Relaxed structures: SiO2

In SiO2, one O atom in 24 (site 3 of 3) was replaced by N, F or P. All runs used one cell of 36 atoms, in which the atoms and the lattice relaxed.

N substituting for O (site 3 of 3) in SiO2 (Ama2), 1 in 24, spin-polarized, relaxed in HSE06:
36
Lattice="8.3739 0.0303 -0.0237 -0.0374 -4.3982 7.5626 0.0053 -4.4623 -7.6003" pbc="T T T"
O 8.309 -4.46 -2.981
O 4.157 -4.37 -2.999
Si 3.653 -5.845 -2.595
Si 4.708 -2.918 -2.572
Si 0.519 -5.931 -2.538
Si 7.845 -2.991 -2.515
O 2.091 -5.824 -2.217
O 6.269 -2.989 -2.196
O 4.493 -6.341 -1.314
O 3.887 -2.401 -1.29
O 8.136 -6.406 -1.234
O 0.282 -2.616 -1.162
Si 7.811 -7.471 -0.072
Si 4.67 -7.354 -0.077
Si 0.508 -1.522 -0.002
Si 3.64 -1.414 -0.044
O 6.238 -7.489 0.264
O 2.078 -1.428 0.333
O 3.889 -6.808 1.219
O 4.499 -1.882 1.235
O 8.092 -1.923 1.306
N 0.247 -7.104 1.399
O 8.31 -4.414 2.104
O 4.174 -4.343 2.052
Si 3.658 -5.811 2.46
Si 4.701 -2.882 2.48
Si 7.83 -2.936 2.526
Si 0.507 -5.891 2.564
O 2.091 -5.767 2.819
O 6.259 -2.937 2.873
O 4.48 -6.31 3.75
O 3.867 -2.373 3.758
O 8.113 -6.325 3.877
O 0.28 -2.502 3.853
O 8.278 -4.47 7.019
O 4.059 -4.323 7.106

N substituting for O (site 3 of 3) in SiO2 (Ama2), 1 in 24, spin-polarized, relaxed in PBEsol:
36
Lattice="8.3614 0.0259 -0.0242 -0.0356 -4.3818 7.5166 0.0082 -4.4583 -7.5614" pbc="T T T"
O 4.161 -4.367 -3.044
O 8.305 -4.439 -3.025
Si 3.651 -5.835 -2.586
Si 4.703 -2.921 -2.553
Si 0.523 -5.905 -2.534
Si 7.834 -2.981 -2.505
O 2.092 -5.794 -2.16
O 6.261 -2.998 -2.131
O 4.528 -6.302 -1.306
O 3.839 -2.447 -1.271
O 8.08 -6.356 -1.235
O 0.326 -2.626 -1.16
Si 7.813 -7.459 -0.078
Si 4.666 -7.357 -0.087
Si 0.515 -1.51 0
Si 3.633 -1.422 -0.036
O 6.234 -7.533 0.274
O 2.079 -1.442 0.407
O 3.87 -6.838 1.22
O 4.546 -1.846 1.233
O 8.015 -1.878 1.287
N 0.245 -7.116 1.406
O 8.311 -4.391 2.026
O 4.168 -4.335 1.979
Si 3.657 -5.8 2.442
Si 0.499 -5.869 2.53
Si 4.698 -2.883 2.467
Si 7.817 -2.925 2.504
O 2.088 -5.757 2.829
O 6.251 -2.954 2.913
O 4.509 -6.255 3.74
O 3.82 -2.404 3.739
O 0.323 -2.504 3.821
O 8.053 -6.259 3.851
O 8.319 -4.44 6.918
O 4.03 -4.316 7.005

N substituting for O (site 3 of 3) in SiO2 (Ama2), 1 in 24, spin-polarized, relaxed in r2SCAN:
36
Lattice="8.313 0.0322 -0.0281 -0.0424 -4.3705 7.4693 0.0084 -4.4362 -7.5077" pbc="T T T"
O 8.249 -4.431 -3.006
O 4.128 -4.341 -3.031
Si 3.628 -5.803 -2.569
Si 0.517 -5.891 -2.506
Si 7.787 -2.977 -2.487
Si 4.675 -2.903 -2.544
O 2.079 -5.77 -2.132
O 6.222 -2.992 -2.107
O 4.513 -6.268 -1.303
O 3.805 -2.419 -1.279
O 8.028 -6.333 -1.218
O 0.33 -2.627 -1.148
Si 7.753 -7.43 -0.07
Si 4.633 -7.313 -0.083
Si 0.506 -1.506 -0.001
Si 3.612 -1.399 -0.048
O 6.188 -7.471 0.313
O 2.064 -1.403 0.392
O 3.806 -6.798 1.2
O 4.518 -1.834 1.214
O 7.978 -1.876 1.284
N 0.285 -7.097 1.392
O 8.251 -4.384 2.011
O 4.141 -4.313 1.957
Si 3.629 -5.768 2.427
Si 4.666 -2.867 2.443
Si 0.501 -5.852 2.53
Si 7.771 -2.921 2.49
O 2.076 -5.71 2.849
O 6.21 -2.94 2.894
O 4.5 -6.234 3.7
O 3.787 -2.389 3.706
O 7.996 -6.255 3.822
O 0.323 -2.518 3.807
O 8.219 -4.438 6.872
O 4.018 -4.293 6.949

P substituting for O (site 3 of 3) in SiO2 (Ama2), 1 in 24, spin-polarized, relaxed in HSE06:
36
Lattice="8.3212 0.1388 0.0009 -0.0726 -4.3442 7.6788 -0.0743 -4.4695 -7.7523" pbc="T T T"
O 4.249 -6.468 -3.66
O -0.006 -4.643 -3.21
Si 0.411 -6.134 -2.769
Si 7.732 -3.09 -2.711
O 3.642 -4.092 -2.65
O 6.141 -3.259 -2.601
Si 3.519 -5.691 -2.455
O 1.977 -6.148 -2.408
Si 4.609 -2.812 -2.441
O 7.887 -6.475 -1.478
O 0.053 -2.878 -1.278
O 4.22 -6.05 -1.052
O 4.432 -2.168 -0.974
O 2.027 -1.354 -0.43
Si 7.608 -7.504 -0.262
Si 0.456 -1.667 -0.299
O 3.871 -8.496 -0.235
Si 3.57 -1.217 0.004
Si 4.525 -7.079 0.146
O 6.121 -7.249 0.309
O 0.171 -2.116 1.215
P 0.849 -7.573 1.301
O 3.917 -6.512 1.528
O 3.832 -1.66 1.531
O 7.942 -4.43 2.064
O 4.203 -4.074 2.439
Si 7.776 -2.845 2.359
O 6.225 -2.432 2.375
Si 0.471 -5.836 2.609
Si 4.639 -2.542 2.613
Si 3.569 -5.511 2.747
O 1.976 -5.335 2.952
O 0.171 -2.667 3.766
O 8.042 -6.261 3.93
O 4.188 -6.06 4.12
O 7.82 -4.576 6.963

P substituting for O (site 3 of 3) in SiO2 (Ama2), 1 in 24, spin-polarized, relaxed in PBEsol:
36
Lattice="8.2974 0.1524 -0.0155 -0.0949 -4.3297 7.6339 -0.0665 -4.4404 -7.6987" pbc="T T T"
O 4.286 -6.444 -3.602
O 0.026 -4.631 -3.247
Si 0.405 -6.125 -2.747
O 3.572 -4.047 -2.66
Si 7.699 -3.081 -2.733
O 6.104 -3.297 -2.634
O 1.977 -6.172 -2.373
Si 3.508 -5.655 -2.423
Si 4.586 -2.798 -2.416
O 7.833 -6.386 -1.454
O 0.03 -2.897 -1.264
O 4.22 -5.947 -0.998
O 4.46 -2.202 -0.913
O 2.029 -1.33 -0.509
O 3.871 -8.438 -0.285
Si 0.456 -1.656 -0.317
Si 7.588 -7.446 -0.241
Si 3.561 -1.198 -0.006
Si 4.51 -7.026 0.172
O 6.111 -7.183 0.379
O 0.234 -2.086 1.224
P 0.895 -7.572 1.301
O 3.86 -6.523 1.57
O 3.756 -1.591 1.555
O 7.874 -4.414 1.963
Si 7.745 -2.826 2.303
O 6.199 -2.359 2.278
O 4.196 -4.045 2.377
Si 0.446 -5.816 2.569
Si 4.619 -2.503 2.583
Si 3.531 -5.461 2.753
O 1.933 -5.256 2.952
O 0.137 -2.729 3.763
O 7.962 -6.207 3.877
O 4.148 -5.962 4.157
O 7.746 -4.545 6.883

P substituting for O (site 3 of 3) in SiO2 (Ama2), 1 in 24, spin-polarized, relaxed in r2SCAN:
36
Lattice="8.2567 0.1506 -0.0239 -0.1016 -4.3103 7.6116 -0.0577 -4.4256 -7.6788" pbc="T T T"
O 4.271 -6.379 -3.598
O 0.008 -4.637 -3.243
Si 0.408 -6.119 -2.747
Si 7.66 -3.091 -2.738
O 3.543 -4.008 -2.635
O 6.069 -3.282 -2.642
O 1.972 -6.139 -2.366
Si 3.493 -5.611 -2.414
Si 4.565 -2.769 -2.409
O 7.798 -6.396 -1.475
O 0.032 -2.917 -1.266
O 4.206 -5.908 -0.998
O 4.462 -2.163 -0.916
O 2.025 -1.356 -0.515
O 3.82 -8.381 -0.29
Si 7.546 -7.446 -0.266
Si 0.46 -1.682 -0.325
Si 3.546 -1.181 -0.013
Si 4.486 -6.988 0.165
O 6.077 -7.186 0.349
O 0.235 -2.11 1.208
P 0.874 -7.547 1.297
O 3.751 -1.564 1.542
O 3.87 -6.469 1.564
O 7.815 -4.411 1.959
Si 7.708 -2.826 2.287
O 6.174 -2.341 2.281
O 4.163 -3.999 2.386
Si 0.437 -5.797 2.567
Si 4.597 -2.467 2.579
Si 3.516 -5.42 2.743
O 1.92 -5.235 2.924
O 0.152 -2.731 3.743
O 7.934 -6.198 3.866
O 4.121 -5.921 4.144
O 7.707 -4.556 6.852
